KLaTi2O6 (C2/m)

The starting structure is a calculated one, made by putting other elements into a structure from the Materials Project or the Crystallography Open Database and relaxing it with the learned potential PET-OMat.

Method
We optimised the atoms and lattice with plane-wave HSE06 in our DFT code, keeping the symmetry. We then ran PBEsol+U (Quantum ESPRESSO; U = 2.5 eV on Ti 3d with ortho-atomic projectors) on the result. For comparison we relaxed it with r2SCAN (our DFT code).

Computing times, on virtual CPUs of a shared AMD EPYC server
Method | k-points | One run
HSE06 (our DFT code) | 5×5×4 | 59 s on 2 CPUs
HSE06 (VASP) | 3×3×3 | not given
r2SCAN (our DFT code) | 5×5×4 | 38 s on 1 CPU
PBEsol+U (Quantum ESPRESSO) | 5×5×4 | not given
SCAN (VASP) | 5×5×4 | not given
LMBJ (VASP) | 5×5×4 | not given
DD-RSH-CAM (VASP) | 3×3×3 | not given
HSE06+BSE (VASP) | 5×5×4 | not given
One run is the wall time to compute the 10-atom cell from scratch, at fixed geometry with those k-points, plus any analysis of its bands, orbitals and charges, which differs between methods. One run of DD-RSH-CAM (VASP) leaves out the run for its permittivity. Semilocal runs correct the energies, forces and stresses of HSE06 (VASP) for a coarse k-mesh, and a single run's time leaves them out. The time of a method with +BSE in its name includes its semilocal bands and screening, but not the run whose gap it borrows.

Structure
The crystal is monoclinic (C2/m). Its primitive cell in JSON:
{"lattice_angstrom": [[5.6867, -2.705, 0.0123], [5.6867, 2.705, 0.0123], [-2.1941, 0.0, 5.4602]], "species": ["O", "O", "O", "O", "O", "O", "K", "Ti", "Ti", "La"], "fractional": [[0.3665, 0.3665, 0.7388], [0.6335, 0.6335, 0.2612], [0.8934, 0.401, 0.8221], [0.1066, 0.599, 0.1779], [0.599, 0.1066, 0.1779], [0.401, 0.8934, 0.8221], [0.0, 0.0, 0.0], [0.2767, 0.2767, 0.9204], [0.7233, 0.7233, 0.0796], [0.5, 0.5, 0.5]]}

Properties
Method | Band gap (eV) | Formation energy (eV/atom) | Volume per atom (Å³)
HSE06 | 5.20 | −3.142 | 16.81
r2SCAN | 3.98 | −3.252 | 16.91
PBEsol+U | 3.83 | n/a | n/a

In HSE06 the gap is direct; the valence edge is mainly O p; the conduction edge is mainly Ti d. The hybrid DD-RSH-CAM in the program VASP disagrees on the band gap, giving 7.05 eV.

Experiment
A sample of this composition has been made, with a cell that fits Pm-3m (Daniels et al., 2018).

Stability
At 0 K, PBEsol in our DFT code finds a vibration that is very soft or unstable.